Relaxed structures: InScN2

One point defect at a time was put into strained InScN2: N vacancy (next to 1 In and 3 Sc); In interstitial. The perfect cell has 36 atoms. Its lattice was held, and the atoms relaxed.

InScN2 (P3m1), under -1% of biaxial strain in the (0001) plane, relaxed in PBEsol (VASP):
{"group": "P3m1", "cell": {"a": 3.5, "c": 5.531}, "sites": [["In", "1a", 0, 0, 0.5006], ["N", "1a", 0, 0, 0.8936], ["N", "1c", "2/3", "1/3", 0.372], ["Sc", "1c", "2/3", "1/3", 0.9938]]}

A neutral N vacancy (next to 1 In and 3 Sc) in InScN2 (P3m1), under -1% of biaxial strain in the (0001) plane, 36-atom cell, spin-polarized, relaxed in PBEsol (VASP):
{"group": "R3m", "cell": {"a": 10.501, "c": 16.594}, "sites": [["In", "3a", 0, 0, 0.1811], ["In", "3a", 0, 0, 0.4944], ["In", "3a", 0, 0, 0.8322], ["In", "18c", 0.0027, 0.335, 0.833], ["N", "3a", 0, 0, 0.627], ["N", "3a", 0, 0, 0.9628], ["N", "9b", 0.1067, 0.5534, 0.1238], ["N", "9b", 0.1091, 0.2183, 0.1245], ["N", "9b", 0.1111, 0.2221, 0.7888], ["N", "18c", 0.0001, 0.3314, 0.2984], ["Sc", "9b", 0.1073, 0.5536, 0.9991], ["Sc", "9b", 0.1101, 0.2203, 0.9995], ["Sc", "9b", 0.1108, 0.2215, 0.663]]}

A neutral In interstitial in InScN2 (P3m1), under -1% of biaxial strain in the (0001) plane, 36-atom cell, relaxed in PBEsol (VASP):
37
Lattice="5.2504 -3.0313 5.5312 -5.2504 -3.0313 5.5312 0 -6.0626 -5.5312" pbc="T T T"
In -0.085 -5.921 -3.133
Sc -0.004 -8.086 -1.148
N -0.126 -5.976 -0.975
Sc 3.412 -8.136 -0.242
Sc 1.661 -5.102 -0.242
Sc -3.448 -8.151 0.019
Sc -1.708 -5.083 -0.015
Sc -0.041 -2.044 -0.018
In 1.04 -7.483 1.188
N 3.255 -8.095 1.92
N 1.618 -5.259 1.92
N -3.436 -8.077 2.074
N -1.758 -5.153 2.064
N -0.048 -2.049 2.13
In 1.83 -3.175 2.398
In -1.913 -3.125 2.573
In -1.712 -9.072 2.786
In -3.568 -6.057 2.753
In 3.467 -6.082 2.774
N 0.107 -8.022 3.031
In 1.898 -9.298 3.132
In -0.103 -5.832 3.132
N 1.762 -3.184 4.556
N -1.748 -3.03 4.783
N -1.825 -9.137 4.952
N 3.457 -6.088 4.961
N -3.52 -6.049 4.985
N 1.803 -9.164 5.215
N -0.034 -5.982 5.215
Sc -0.045 -8.109 5.367
Sc 1.744 -5 5.517
Sc -1.783 -4.973 5.551
N -0.068 -8.123 7.545
N -1.712 -5 7.605
N 1.658 -5.008 7.595
In -0.029 -6.124 8.284
N 0.002 -6.087 10.516
